Trigonal V5TaSiC3 from first principles

This crystal was modelled from Ti5TaSiC3 (P3m1; itself made from Ti3C2 by substitution) by replacing Ti by V.

r2SCAN: meta-GGA DFT (VASP), gave the structure
PBEsol: plane-wave DFT (VASP), relaxed for itself

Computing times, on virtual CPUs of a shared Intel Xeon server
Method | k-points | One run
r2SCAN (VASP) | 12×12×2 | not given
PBEsol (VASP) | 12×12×2 | not given
r2SCAN+SOC (VASP) | 12×12×2 | not given
PBEsol+DMFT (w2dynamics) | 16×16×2 | 15 min on 16 CPUs
One run is the wall time to compute the 10-atom cell from scratch, at fixed geometry with those k-points, plus any analysis of its bands, orbitals and charges, which differs between methods. DMFT's k-points and times are for primitive cells, which can have fewer atoms, and one run covers its bands and all the iterations of its loop.

A machine-learned potential finds that this structure, once disturbed, distorts and gains at least 152 meV per atom. r2SCAN tends to overstate a metal's moments. The formation energy's elemental references include diamond-cubic C. Optical values are for the mean permittivity over polarisations, from direct transitions, broadened by 0.1 eV or more, and lack excitons, local fields and phonons. They have a k-mesh of their own (16×16×4), which can leave them a few per cent off. Free electrons have Gaussian fillings of 0.2 eV here, and an assumed damping of 0.1 eV. In tests on known metals, the reflectance of orange or red light was typically 5 points off, but up to 30 in coloured ones such as copper and gold. The spins were started parallel, and another order may lie lower.

Property | Method and value
Formation energy (eV/atom) | r2SCAN gives −0.298, PBEsol gives −0.269
Spin moment per atom (μB) | r2SCAN gives 0.14, PBEsol gives 0.08
Volume per atom (Å³) | r2SCAN gives 11.91, PBEsol gives 11.66
Reflectance at 589 nm (%) | r2SCAN gives 54.3, PBEsol gives 54.0

It has no band gap in r2SCAN, and the states at the Fermi level are mainly V d. Dynamical mean-field theory (PBEsol+DMFT in w2dynamics; U = 4.9 eV and J = 0.64 eV on V d) describes the paramagnet at 600 K. Such results depend on U and J. The paramagnet is a Fermi liquid. It has a mass enhancement of 1.4 and no large unscreened d moment.

At 0 K, the machine-learned potential PET-OMat-S finds it unstable, with imaginary vibration at the zone centre (down to 107i cm⁻¹).

{"space_group": "P3m1 (No. 156)", "abc_angstrom": [2.923, 2.923, 16.098], "angles": [90, 90, 120], "sites": [["C", "1b", 0.3333, 0.6667, 0.9428], ["C", "1a", 0, 0, 0.3814], ["C", "1a", 0, 0, 0.0949], ["Si", "1b", 0.3333, 0.6667, 0.5759], ["V", "1b", 0.3333, 0.6667, 0.3141], ["V", "1b", 0.3333, 0.6667, 0.159], ["V", "1a", 0, 0, 0.7018], ["V", "1c", 0.6667, 0.3333, 0.0169], ["V", "1c", 0.6667, 0.3333, 0.4516], ["Ta", "1a", 0, 0, 0.8616]]}